Relaxed structures: HfVS2Te2

In HfVS2Te2, one Te atom in 8 was replaced by As or Sb. All runs used one cell of 24 atoms, in which the atoms and the lattice relaxed.

HfVS2Te2 (P2/m), spin-polarized, relaxed in r2SCAN+D3(BJ):
{"group": "P2/m", "cell": {"a": 6.276, "b": 3.569, "c": 6.48, "beta": 95.28}, "sites": [["Hf", "1e", 0.5, 0.5, 0], ["S", "2n", 0.1765, 0.5, 0.2008], ["Te", "2m", 0.2959, 0, 0.7033], ["V", "1a", 0, 0, 0]]}

HfVS2Te2 (P2/m), spin-polarized, relaxed in rVV10:
{"group": "P2/m", "cell": {"a": 6.334, "b": 3.599, "c": 6.483, "beta": 94.86}, "sites": [["Hf", "1e", 0.5, 0.5, 0], ["S", "2n", 0.1743, 0.5, 0.203], ["Te", "2m", 0.2954, 0, 0.698], ["V", "1a", 0, 0, 0]]}

As substituting for Te in HfVS2Te2 (P2/m), 1 in 8, spin-polarized, relaxed in r2SCAN+D3(BJ):
24
Lattice="-6.1648 0 5.9981 6.6767 0 6.498 0.256 7.0957 6.2481" pbc="T T T"
Te 1.972 0 1.954
Hf 0.108 1.785 3.124
Te -1.748 0 4.305
S 1.512 1.78 5.202
V 0.278 0 6.228
V 0.222 3.519 6.276
S -1.015 1.747 7.306
S -0.994 5.331 7.262
S 5.427 1.764 7.512
Te -4.181 3.588 7.945
Te 2.272 0 8.162
Te 2.24 3.508 8.195
Hf 0.368 1.741 9.402
Hf 0.364 5.311 9.372
As -1.243 0 10.572
Te -1.498 3.516 10.565
Te 4.923 3.58 10.815
S -4.645 5.322 11.232
S 1.768 5.316 11.45
S 1.776 1.773 11.482
V 0.455 0 12.345
V 0.478 3.576 12.524
S -0.759 5.349 13.554
Hf 0.624 5.355 15.65

As substituting for Te in HfVS2Te2 (P2/m), 1 in 8, spin-polarized, relaxed in rVV10:
24
Lattice="-6.2018 0 6.0884 6.6807 0 6.5587 0.2394 7.1546 6.3235" pbc="T T T"
Te 2.009 0 1.988
Hf 0.095 1.799 3.158
Te -1.794 0 4.367
S 1.507 1.806 5.279
V 0.291 0 6.256
V 0.149 3.508 6.406
S -1.016 5.379 7.338
S -1.064 1.745 7.399
S 5.425 1.776 7.573
Te -4.191 3.609 8.043
Te 2.294 0 8.236
Te 2.25 3.546 8.278
Hf 0.36 1.754 9.51
Hf 0.335 5.355 9.482
As -1.301 0 10.725
Te -1.558 3.54 10.702
Te 4.883 3.615 10.937
S -4.679 5.361 11.393
S 1.763 1.793 11.628
S 1.746 5.348 11.603
V 0.473 0 12.415
V 0.389 3.647 12.73
S -0.825 5.41 13.723
Hf 0.599 5.401 15.834

Sb substituting for Te in HfVS2Te2 (P2/m), 1 in 8, spin-polarized, relaxed in r2SCAN+D3(BJ):
24
Lattice="-6.2235 0 6.0258 6.7233 0 6.5114 0.2499 7.0938 6.2686" pbc="T T T"
Te 1.952 0 2.019
Hf 0.051 1.789 3.157
Te -1.778 0 4.322
Sb 4.65 0 4.636
S 1.467 1.796 5.211
V 0.259 0 6.249
V 0.225 3.549 6.323
S -1.016 1.742 7.341
S -1.01 5.342 7.281
S 5.463 1.752 7.524
Te -4.219 3.52 7.975
Te 2.322 0 8.134
Te 2.254 3.573 8.218
Hf 0.482 1.751 9.344
Hf 0.301 5.305 9.426
Te -1.493 3.357 10.593
Te 4.98 3.737 10.836
S -4.69 5.326 11.261
S 1.783 1.768 11.503
S 1.717 5.298 11.479
V 0.578 0 12.458
V 0.475 3.545 12.591
S -0.766 5.352 13.61
Hf 0.732 5.343 15.613

Sb substituting for Te in HfVS2Te2 (P2/m), 1 in 8, spin-polarized, relaxed in rVV10:
24
Lattice="-6.2527 0 6.0917 6.739 0 6.5662 0.2432 7.1469 6.329" pbc="T T T"
Te 2 0 2.013
Hf 0.061 1.801 3.171
Te -1.813 0 4.369
Sb 4.64 0 4.696
S 1.493 1.803 5.269
V 0.273 0 6.279
V 0.188 3.504 6.422
S -1.01 5.37 7.338
S -1.062 1.748 7.411
S 5.486 1.777 7.575
Te -4.217 3.563 8.048
Te 2.344 0 8.21
Te 2.279 3.584 8.286
Hf 0.451 1.758 9.451
Hf 0.304 5.346 9.499
Te -1.54 3.438 10.713
Te 4.956 3.709 10.95
S -4.72 5.35 11.384
S 1.776 1.797 11.621
S 1.736 5.344 11.598
V 0.591 0 12.518
V 0.431 3.643 12.751
S -0.819 5.399 13.74
Hf 0.694 5.389 15.78
